Monoclinic Ga4AlAs2PSb2 from first principles

This crystal was built from Ga4AlAs3Sb2 (Cm; itself made from GaAs by substitution) by replacing 33.3% of the As by P in an ordered pattern.

Method
Structure relaxed by PBE in the program VASP. Also run on that structure: the hybrid HSE06@PBE (GPAW) and r2SCAN (GPAW). Relaxed separately: the machine-learned potential PET-OMAD-S+D3(BJ).

Computing times, on virtual CPUs of a shared server
Method | k-points | One run
PBE (VASP) | 7×7×7 | not given
r2SCAN (GPAW) | 7×7×7 | 26 min on 8 CPUs
HSE06@PBE (GPAW) | 4×4×4 | 19 min on 4 CPUs
PET-OMAD-S+D3(BJ) | n/a | under 1 s on 1 CPU
One run is the wall time to compute the 10-atom cell from scratch, at fixed geometry with those k-points, plus any analysis of its bands, orbitals and charges, which differs between methods.

The formation energy's elemental references include orthorhombic P.

Properties
Property | Method and value
Band gap (eV) | PBE gives 0.18, HSE06@PBE gives 0.83, r2SCAN gives 0.63
Formation energy (eV/atom) | PBE gives −0.277, PET-OMAD-S+D3(BJ) gives −0.197
Volume per atom (Å³) | PBE gives 25.41, PET-OMAD-S+D3(BJ) gives 23.50
Bulk modulus (GPa) | PET-OMAD-S+D3(BJ) gives 65

The PBE gap is so narrow that the bands may be crossed or inverted.

Stability
At 0 K, PET-OMAD-S+D3(BJ) finds no imaginary vibration in a supercell of 80 atoms. Its PBE energy of mixing from Ga4AlAs3Sb2 and Ga4AlP3Sb2 in the Cm structure is +4 meV/atom.

Structure
The crystal is monoclinic (Cm). Its primitive cell in fractional coordinates:
a, b, c = 4.161, 7.207, 9.282 Å; α, β, γ = 75.06°, 102.95°, 106.78°
Al 0.6016 0.7831 0.4201
Ga 0.9879 0.9781 0.9977
Ga 0.213 0.613 0.813
Ga 0.3889 0.1994 0.5785
Ga 0.8072 0.4242 0.1903
P 0.8005 0.6515 0.9496
As 0.2005 0.8422 0.5587
As 0.3995 0.4585 0.3405
Sb 0.6023 0.0468 0.1577
Sb 0.9986 0.2532 0.744

Al has 3 As at 2.49 to 2.51 and 1 Sb at 2.68 Å.